Relaxed structures: Ni2Ga2Al

Biaxial strain was applied to Ni2Ga2Al in the (0001) plane. Positive strain is tensile. Indices refer to the conventional cell of the ordered crystal (P-3m1). The atoms and the rest of the lattice relaxed, so that the only stress is the imposed one.

Ni2Ga2Al (P-3m1), relaxed in SOGGA (VASP):
{"group": "P-3m1", "cell": {"a": 3.996, "c": 4.818}, "sites": [["Al", "1a", 0, 0, 0], ["Ga", "2d", "1/3", "2/3", 0.6423], ["Ni", "2d", "1/3", "2/3", 0.1417]]}

Ni2Ga2Al (P-3m1), relaxed in optB86b-vdW (VASP):
{"group": "P-3m1", "cell": {"a": 4.029, "c": 4.864}, "sites": [["Al", "1a", 0, 0, 0], ["Ga", "2d", "1/3", "2/3", 0.6424], ["Ni", "2d", "1/3", "2/3", 0.1425]]}

Ni2Ga2Al (P-3m1), relaxed in HSE12 (our DFT code):
{"group": "P-3m1", "cell": {"a": 3.997, "c": 4.864}, "sites": [["Al", "1a", 0, 0, 0], ["Ga", "2d", "1/3", "2/3", 0.6436], ["Ni", "2d", "1/3", "2/3", 0.141]]}

Ni2Ga2Al (P-3m1), -1% biaxial strain in the (0001) plane, relaxed in r2SCAN (our DFT code):
{"group": "P-3m1", "cell": {"a": 3.974, "c": 4.856}, "sites": [["Al", "1a", 0, 0, 0], ["Ga", "2d", "1/3", "2/3", 0.6432], ["Ni", "2d", "1/3", "2/3", 0.1429]]}

Ni2Ga2Al (P-3m1), -1% biaxial strain in the (0001) plane, relaxed in PBEsol (our DFT code):
{"group": "P-3m1", "cell": {"a": 3.968, "c": 4.85}, "sites": [["Al", "1a", 0, 0, 0], ["Ga", "2d", "1/3", "2/3", 0.6425], ["Ni", "2d", "1/3", "2/3", 0.1426]]}

Ni2Ga2Al (P-3m1), -1% biaxial strain in the (0001) plane, relaxed in SOGGA (VASP):
{"group": "P-3m1", "cell": {"a": 3.956, "c": 4.838}, "sites": [["Al", "1a", 0, 0, 0], ["Ga", "2d", "1/3", "2/3", 0.6424], ["Ni", "2d", "1/3", "2/3", 0.1426]]}

Ni2Ga2Al (P-3m1), -1% biaxial strain in the (0001) plane, relaxed in optB86b-vdW (VASP):
{"group": "P-3m1", "cell": {"a": 3.989, "c": 4.884}, "sites": [["Al", "1a", 0, 0, 0], ["Ga", "2d", "1/3", "2/3", 0.6425], ["Ni", "2d", "1/3", "2/3", 0.1435]]}

Ni2Ga2Al (P-3m1), -1% biaxial strain in the (0001) plane, relaxed in HSE06 (our DFT code):
{"group": "P-3m1", "cell": {"a": 3.967, "c": 4.893}, "sites": [["Al", "1a", 0, 0, 0], ["Ga", "2d", "1/3", "2/3", 0.6434], ["Ni", "2d", "1/3", "2/3", 0.142]]}

Ni2Ga2Al (P-3m1), -0.5% biaxial strain in the (0001) plane, relaxed in r2SCAN (our DFT code):
{"group": "P-3m1", "cell": {"a": 3.994, "c": 4.846}, "sites": [["Al", "1a", 0, 0, 0], ["Ga", "2d", "1/3", "2/3", 0.6432], ["Ni", "2d", "1/3", "2/3", 0.1425]]}

Ni2Ga2Al (P-3m1), -0.5% biaxial strain in the (0001) plane, relaxed in PBEsol (our DFT code):
{"group": "P-3m1", "cell": {"a": 3.988, "c": 4.839}, "sites": [["Al", "1a", 0, 0, 0], ["Ga", "2d", "1/3", "2/3", 0.6425], ["Ni", "2d", "1/3", "2/3", 0.1422]]}

Ni2Ga2Al (P-3m1), -0.5% biaxial strain in the (0001) plane, relaxed in SOGGA (VASP):
{"group": "P-3m1", "cell": {"a": 3.976, "c": 4.828}, "sites": [["Al", "1a", 0, 0, 0], ["Ga", "2d", "1/3", "2/3", 0.6424], ["Ni", "2d", "1/3", "2/3", 0.1421]]}

Ni2Ga2Al (P-3m1), -0.5% biaxial strain in the (0001) plane, relaxed in optB86b-vdW (VASP):
{"group": "P-3m1", "cell": {"a": 4.009, "c": 4.874}, "sites": [["Al", "1a", 0, 0, 0], ["Ga", "2d", "1/3", "2/3", 0.6425], ["Ni", "2d", "1/3", "2/3", 0.143]]}

Ni2Ga2Al (P-3m1), -0.5% biaxial strain in the (0001) plane, relaxed in HSE06 (our DFT code):
{"group": "P-3m1", "cell": {"a": 3.987, "c": 4.883}, "sites": [["Al", "1a", 0, 0, 0], ["Ga", "2d", "1/3", "2/3", 0.6434], ["Ni", "2d", "1/3", "2/3", 0.1416]]}

Ni2Ga2Al (P-3m1), +0.5% biaxial strain in the (0001) plane, relaxed in r2SCAN (our DFT code):
{"group": "P-3m1", "cell": {"a": 4.034, "c": 4.828}, "sites": [["Al", "1a", 0, 0, 0], ["Ga", "2d", "1/3", "2/3", 0.6431], ["Ni", "2d", "1/3", "2/3", 0.1416]]}

Ni2Ga2Al (P-3m1), +0.5% biaxial strain in the (0001) plane, relaxed in PBEsol (our DFT code):
{"group": "P-3m1", "cell": {"a": 4.028, "c": 4.82}, "sites": [["Al", "1a", 0, 0, 0], ["Ga", "2d", "1/3", "2/3", 0.6423], ["Ni", "2d", "1/3", "2/3", 0.1412]]}

Ni2Ga2Al (P-3m1), +0.5% biaxial strain in the (0001) plane, relaxed in SOGGA (VASP):
{"group": "P-3m1", "cell": {"a": 4.016, "c": 4.809}, "sites": [["Al", "1a", 0, 0, 0], ["Ga", "2d", "1/3", "2/3", 0.6423], ["Ni", "2d", "1/3", "2/3", 0.1412]]}

Ni2Ga2Al (P-3m1), +0.5% biaxial strain in the (0001) plane, relaxed in optB86b-vdW (VASP):
{"group": "P-3m1", "cell": {"a": 4.05, "c": 4.854}, "sites": [["Al", "1a", 0, 0, 0], ["Ga", "2d", "1/3", "2/3", 0.6424], ["Ni", "2d", "1/3", "2/3", 0.142]]}

Ni2Ga2Al (P-3m1), +0.5% biaxial strain in the (0001) plane, relaxed in HSE06 (our DFT code):
{"group": "P-3m1", "cell": {"a": 4.027, "c": 4.861}, "sites": [["Al", "1a", 0, 0, 0], ["Ga", "2d", "1/3", "2/3", 0.6433], ["Ni", "2d", "1/3", "2/3", 0.1407]]}

Ni2Ga2Al (P-3m1), +1% biaxial strain in the (0001) plane, relaxed in r2SCAN (our DFT code):
{"group": "P-3m1", "cell": {"a": 4.054, "c": 4.818}, "sites": [["Al", "1a", 0, 0, 0], ["Ga", "2d", "1/3", "2/3", 0.6429], ["Ni", "2d", "1/3", "2/3", 0.1411]]}

Ni2Ga2Al (P-3m1), +1% biaxial strain in the (0001) plane, relaxed in PBEsol (our DFT code):
{"group": "P-3m1", "cell": {"a": 4.048, "c": 4.81}, "sites": [["Al", "1a", 0, 0, 0], ["Ga", "2d", "1/3", "2/3", 0.6422], ["Ni", "2d", "1/3", "2/3", 0.1407]]}

Ni2Ga2Al (P-3m1), +1% biaxial strain in the (0001) plane, relaxed in SOGGA (VASP):
{"group": "P-3m1", "cell": {"a": 4.036, "c": 4.8}, "sites": [["Al", "1a", 0, 0, 0], ["Ga", "2d", "1/3", "2/3", 0.6422], ["Ni", "2d", "1/3", "2/3", 0.1408]]}

Ni2Ga2Al (P-3m1), +1% biaxial strain in the (0001) plane, relaxed in optB86b-vdW (VASP):
{"group": "P-3m1", "cell": {"a": 4.07, "c": 4.845}, "sites": [["Al", "1a", 0, 0, 0], ["Ga", "2d", "1/3", "2/3", 0.6423], ["Ni", "2d", "1/3", "2/3", 0.1415]]}

Ni2Ga2Al (P-3m1), +1% biaxial strain in the (0001) plane, relaxed in HSE06 (our DFT code):
{"group": "P-3m1", "cell": {"a": 4.047, "c": 4.847}, "sites": [["Al", "1a", 0, 0, 0], ["Ga", "2d", "1/3", "2/3", 0.6433], ["Ni", "2d", "1/3", "2/3", 0.1403]]}

Ni2Ga2Al (P-3m1), +1% biaxial strain in the (0001) plane, relaxed in HSE12 (our DFT code):
{"group": "P-3m1", "cell": {"a": 4.037, "c": 4.842}, "sites": [["Al", "1a", 0, 0, 0], ["Ga", "2d", "1/3", "2/3", 0.6435], ["Ni", "2d", "1/3", "2/3", 0.1402]]}

Ni2Ga2Al (P-3m1), +1% biaxial strain in the (0001) plane, other dimensions held, relaxed in r2SCAN (our DFT code):
{"group": "P-3m1", "cell": {"a": 4.054, "c": 4.837}, "sites": [["Al", "1a", 0, 0, 0], ["Ga", "2d", "1/3", "2/3", 0.6431], ["Ni", "2d", "1/3", "2/3", 0.1412]]}

Ni2Ga2Al (P-3m1), +1% biaxial strain in the (0001) plane, other dimensions held, relaxed in PBEsol (our DFT code):
{"group": "P-3m1", "cell": {"a": 4.048, "c": 4.829}, "sites": [["Al", "1a", 0, 0, 0], ["Ga", "2d", "1/3", "2/3", 0.6424], ["Ni", "2d", "1/3", "2/3", 0.1408]]}

Ni2Ga2Al (P-3m1), +1% biaxial strain in the (0001) plane, other dimensions held, relaxed in SOGGA (VASP):
{"group": "P-3m1", "cell": {"a": 4.036, "c": 4.818}, "sites": [["Al", "1a", 0, 0, 0], ["Ga", "2d", "1/3", "2/3", 0.6423], ["Ni", "2d", "1/3", "2/3", 0.1408]]}

Ni2Ga2Al (P-3m1), +1% biaxial strain in the (0001) plane, other dimensions held, relaxed in optB86b-vdW (VASP):
{"group": "P-3m1", "cell": {"a": 4.07, "c": 4.864}, "sites": [["Al", "1a", 0, 0, 0], ["Ga", "2d", "1/3", "2/3", 0.6424], ["Ni", "2d", "1/3", "2/3", 0.1416]]}

Ni2Ga2Al (P-3m1), +1% biaxial strain in the (0001) plane, other dimensions held, relaxed in HSE06 (our DFT code):
{"group": "P-3m1", "cell": {"a": 4.047, "c": 4.872}, "sites": [["Al", "1a", 0, 0, 0], ["Ga", "2d", "1/3", "2/3", 0.6435], ["Ni", "2d", "1/3", "2/3", 0.1403]]}
